Relaxed structures: Ca2Pt3Zn

In Ca2Pt3Zn, a fraction x of the Ca atoms was replaced by Sr. Every composition used one cell of 12 atoms with 4 of these sites, and the atoms and the lattice relaxed.

Ca2Pt3Zn (R-3m), relaxed in AM05 (VASP):
{"group": "R-3m", "cell": {"a": 5.507, "c": 12.333}, "sites": [["Ca", "6c", 0, 0, 0.3751], ["Pt", "9d", 0, 0.5, 0.5], ["Zn", "3a", 0, 0, 0]]}

Ca2Pt3Zn (R-3m), relaxed in TM (VASP):
{"group": "R-3m", "cell": {"a": 5.522, "c": 12.369}, "sites": [["Ca", "6c", 0, 0, 0.3751], ["Pt", "9d", 0, 0.5, 0.5], ["Zn", "3a", 0, 0, 0]]}

Ca2Pt3Zn (R-3m), relaxed in HSE12s (our DFT code):
{"group": "R-3m", "cell": {"a": 5.586, "c": 12.354}, "sites": [["Ca", "6c", 0, 0, 0.3744], ["Pt", "9d", 0, 0.5, 0.5], ["Zn", "3a", 0, 0, 0]]}

SrCa3Pt6Zn2 (R3m), relaxed in PBEsol (our DFT code):
{"group": "R3m", "cell": {"a": 5.542, "c": 24.817}, "sites": [["Ca", "3a", 0, 0, 0.3135], ["Ca", "3a", 0, 0, 0.6875], ["Ca", "3a", 0, 0, 0.812], ["Pt", "9b", 0.0007, 0.5004, 0.2509], ["Pt", "9b", 0.1674, 0.3348, 0.0822], ["Sr", "3a", 0, 0, 0.188], ["Zn", "3a", 0, 0, 0.4997], ["Zn", "3a", 0, 0, 0]]}

SrCaPt3Zn (R3m), relaxed in PBEsol (our DFT code):
{"group": "R3m", "cell": {"a": 5.573, "c": 12.497}, "sites": [["Ca", "3a", 0, 0, 0.3737], ["Pt", "9b", 0.167, 0.3341, 0.8339], ["Sr", "3a", 0, 0, 0.6239], ["Zn", "3a", 0, 0, 0.0006]]}

SrCaPt3Zn (R3m), relaxed in AM05 (VASP):
{"group": "R3m", "cell": {"a": 5.568, "c": 12.527}, "sites": [["Ca", "3a", 0, 0, 0.3739], ["Pt", "9b", 0.1671, 0.3342, 0.8339], ["Sr", "3a", 0, 0, 0.6238], ["Zn", "3a", 0, 0, 0.0006]]}

SrCaPt3Zn (R3m), relaxed in HSE06 (our DFT code):
{"group": "R3m", "cell": {"a": 5.647, "c": 12.555}, "sites": [["Ca", "3a", 0, 0, 0.3729], ["Pt", "9b", 0.1671, 0.3342, 0.8341], ["Sr", "3a", 0, 0, 0.6242], ["Zn", "3a", 0, 0, 0.0007]]}

SrCaPt3Zn (R3m), relaxed in HSE12s (our DFT code):
{"group": "R3m", "cell": {"a": 5.65, "c": 12.539}, "sites": [["Ca", "3a", 0, 0, 0.3727], ["Pt", "9b", 0.1671, 0.3343, 0.8341], ["Sr", "3a", 0, 0, 0.6242], ["Zn", "3a", 0, 0, 0.0007]]}

Sr3CaPt6Zn2 (R3m), relaxed in PBEsol (our DFT code):
{"group": "R3m", "cell": {"a": 5.598, "c": 25.201}, "sites": [["Ca", "3a", 0, 0, 0.6869], ["Pt", "9b", 0.0015, 0.5007, 0.2512], ["Pt", "9b", 0.167, 0.334, 0.0825], ["Sr", "3a", 0, 0, 0.1876], ["Sr", "3a", 0, 0, 0.3127], ["Sr", "3a", 0, 0, 0.8115], ["Zn", "3a", 0, 0, 0.0003], ["Zn", "3a", 0, 0, 0.5]]}

Sr2Pt3Zn (R-3m), relaxed in r2SCAN (our DFT code):
{"group": "R-3m", "cell": {"a": 5.688, "c": 12.751}, "sites": [["Pt", "9d", 0, 0.5, 0.5], ["Sr", "6c", 0, 0, 0.375], ["Zn", "3a", 0, 0, 0]]}

Sr2Pt3Zn (R-3m), relaxed in PBEsol (our DFT code):
{"group": "R-3m", "cell": {"a": 5.623, "c": 12.698}, "sites": [["Pt", "9d", 0, 0.5, 0.5], ["Sr", "6c", 0, 0, 0.3753], ["Zn", "3a", 0, 0, 0]]}

Sr2Pt3Zn (R-3m), relaxed in AM05 (VASP):
{"group": "R-3m", "cell": {"a": 5.62, "c": 12.737}, "sites": [["Pt", "9d", 0, 0.5, 0.5], ["Sr", "6c", 0, 0, 0.3754], ["Zn", "3a", 0, 0, 0]]}

Sr2Pt3Zn (R-3m), relaxed in TM (VASP):
{"group": "R-3m", "cell": {"a": 5.636, "c": 12.767}, "sites": [["Pt", "9d", 0, 0.5, 0.5], ["Sr", "6c", 0, 0, 0.3754], ["Zn", "3a", 0, 0, 0]]}

Sr2Pt3Zn (R-3m), relaxed in HSE06 (our DFT code):
{"group": "R-3m", "cell": {"a": 5.706, "c": 12.748}, "sites": [["Pt", "9d", 0, 0.5, 0.5], ["Sr", "6c", 0, 0, 0.3747], ["Zn", "3a", 0, 0, 0]]}
